Crystal record: Sc2Os3Co2B4 (Pbam)

The starting structure is that of Sc2Os5B4 (Pbam), with the Os on one of its sites replaced by Co.

Method
VASP relaxed the atoms and the lattice in PBE, with PBE PAW potentials (B, Sc_sv, Co, Os), a 520 eV cutoff, Gaussian smearing of 0.1 eV and 3×3×9 k-points along the computed cell's own vectors. The spins are collinear and spin–orbit coupling is left out, so no moment has an orbital part. An atom's moment is the part within a sphere round it, so the atoms' moments needn't add up to the cell's.

Computing times, on virtual CPUs of a shared Intel Xeon server
Method | k-points | Work | Runs | Total CPU time
PBE (VASP) | 3×3×9 | 1 cell of 22 atoms, relaxed | 5 | 94 min
A total includes any relaxation, mostly from another method's geometry, and further runs for band edges, spin states, other properties or references, whose cells and meshes can differ.

The PBE formation energy is against the pure elements, each relaxed by the same method, and has no fitted corrections. In a test on known compounds, such values lay typically 0.05 eV per atom from measured enthalpies, and over 0.18 in one case of ten. It doesn't show whether the crystal is stable against other compounds.

Structure
The crystal is orthorhombic, Pbam (No. 55), with a = 8.333 Å, b = 9.557 Å, c = 3.050 Å. These and the sites are of the conventional cell, and the computed one has 22 atoms.

Element | Site | Position | Spin moment in PBE (μB)
B | 4h | 0.1447, 0.3879, 1/2 | 0.00
B | 4h | 0.0377, 0.0994, 1/2 | 0.00
Sc | 4h | 0.3384, 0.1831, 1/2 | 0.00
Co | 4g | 0.0947, 0.2374, 0 | 0.00
Os | 4g | 0.3393, 0.4517, 0 | 0.00
Os | 2c | 0, 1/2, 0 | 0.00

Results
Property | Method and value
Net spin moment of the 22-atom cell | PBE gives 0.00 μB
Formation energy | PBE gives −0.510 eV/atom
Volume | PBE gives 11.04 Å³ per atom

In PBE the state given has no atom with a moment of 0.1 μB or more, and no gap or one of under 0.1 eV. Its spins started with sizes of 2.5 μB on Co. The crystal was first relaxed from a start with parallel spins, and two other patterns of signs were then tried at that geometry. Both ended with much the same moments as the first. An order that wasn't tried may lie lower. The relaxation kept the symmetry of the atoms and their starting spins. Any distortions of under 0.02 Å were then averaged out.